Computed properties of RuBC (P63mc)

RuBC was modelled from OsBC (P63mc; itself made from ReB2 by substitution) by replacing Os by Ru.

PBE: plane-wave DFT (GPAW), gave the structure
PET-OMat-S: machine-learned potential, relaxed for itself

Computing times, on virtual CPUs of a shared server
Method | k-points | One run
PBE (GPAW) | 16×16×5 | 64 s on 2 CPUs
LAK (VASP) | 16×16×5 | not given
PET-OMat-S | n/a | under 1 s on 1 CPU
One run is the wall time to compute the 6-atom cell from scratch, at fixed geometry with those k-points, plus any analysis of its bands, orbitals and charges, which differs between methods.

A machine-learned potential finds that this structure, once disturbed, distorts and gains at least 134 meV per atom. The density of states is a broadened average over interpolated bands, and can be 20% or more from the value at the Fermi level itself. The formation energy's elemental references include diamond-cubic C.

The crystal is hexagonal, P63mc (No. 186), with a = 2.755 Å, c = 7.906 Å. Its sites are B 2b (2/3, 1/3, 0.024); C 2b (2/3, 1/3, 0.478); Ru 2b (1/3, 2/3, 0.248).

At 0 K, PET-OMat-S finds it unstable, with imaginary vibration at the zone centre (down to 128i cm⁻¹). In PBE it is unstable against its elements.

Formation energy (eV/atom): PBE gives 0.249, PET-OMat-S gives 0.259
Volume per atom (Å³): PBE gives 8.66, PET-OMat-S gives 8.51
Bulk modulus (GPa): PET-OMat-S gives 305
Density of states at E_F (states/eV per atom): PBE gives 0.58

It has no band gap in PBE, and the states at the Fermi level are mainly Ru d.